Crystal record: Ba5V5O14 (P-3m1)

The starting structure is Materials Project mp-19088.

VASP relaxed the atoms and the lattice in PBE+U, with PBE PAW potentials (O, V_pv, Ba_sv_GW), a 520 eV cutoff, Gaussian smearing of 0.05 eV, U = 3.25 eV on V d and 5×5×2 k-points along the computed cell's own vectors. r2SCAN was run once at that geometry, with no U, from the same starting spins. The spins are collinear and spin–orbit coupling is left out, so no moment has an orbital part. An atom's moment is the part within a sphere round it, so the atoms' moments needn't add up to the cell's. In a test, such moments on V to Ni lay typically 0.2 to 0.4 μB from measured ordered moments. In a test, a search of spin orders like the one below ended with antiparallel spins for three in four known antiferromagnets, and with parallel ones for seven in eight ferromagnets.

Computing times, on virtual CPUs of a shared Intel Xeon server
Method | k-points | Work | Runs | Total CPU time
PBE+U (VASP) | 5×5×2 | 1 cell of 24 atoms, relaxed | 12 | 8.4 h
r2SCAN (VASP) | 5×5×2 | 1 cell of 24 atoms, fixed geometry | 1 | 78 min
A total includes any relaxation, mostly from another method's geometry, and further runs for band edges, spin states, other properties or references, whose cells and meshes can differ.

The PBE+U formation energy is against the pure elements, each relaxed by the same method but with no U on V. It includes the fitted corrections of Wang et al. (2021) that the Materials Project uses: −0.687 eV for each O and −1.700 eV for each V. In a test on known compounds, such values lay typically 0.05 eV per atom from measured enthalpies, and over 0.18 in one case of ten. It doesn't show whether the crystal is stable against other compounds.

Property | Method and value
Net spin moment of the 24-atom cell | PBE+U gives 5.00 μB, r2SCAN gives 5.00 μB
Formation energy | PBE+U gives −2.865 eV/atom
Volume | PBE+U gives 15.14 Å³ per atom

In PBE+U the state given has antiparallel spins that don't cancel, and a gap at the computed k-points. Its spins started with sizes of 3 μB on some of the V. The crystal was first relaxed from a start with parallel spins, and two other patterns of signs were then tried at that geometry. The lower lay 21 meV per atom of V below the first state, so it was relaxed in its turn and is the one given. The first had parallel spins, with a net moment of 7.00 μB for this cell. An order that wasn't tried may lie lower. The relaxation kept the symmetry of the atoms and their starting spins. Any distortions of under 0.02 Å were then averaged out.

The crystal is trigonal, P-3m1 (No. 164), with a = 5.881 Å, c = 12.129 Å. These and the sites are of the conventional cell, and the computed one has 24 atoms.

Element | Site | Position | Spin moment in PBE+U (μB) | Spin moment in r2SCAN (μB)
O | 6i | 0.1543, 0.3085, 0.0991 | 0.00 | 0.00
O | 6i | 0.3413, 0.1706, 0.3181 | −0.04 | −0.03
O | 2d | 1/3, 2/3, 0.4872 | −0.01 | 0.00
V | 1a | 0, 0, 0 | −0.84 | −0.69
V | 2d | 2/3, 1/3, 0.3710 | 0.36 | 0.42
V | 2c | 0, 0, 0.2140 | 2.41 | 2.22
Ba | 2d | 2/3, 1/3, 0.0685 | 0.00 | 0.00
Ba | 2d | 1/3, 2/3, 0.2573 | 0.01 | 0.01
Ba | 1b | 0, 0, 1/2 | 0.00 | 0.00

The measured lattice constant a is 5.78 Å (Liu and Greedan, 1994), while PBE+U gives 5.881 Å. The measured lattice constant c is 11.8969 Å (Liu and Greedan, 1994), while PBE+U gives 12.129 Å.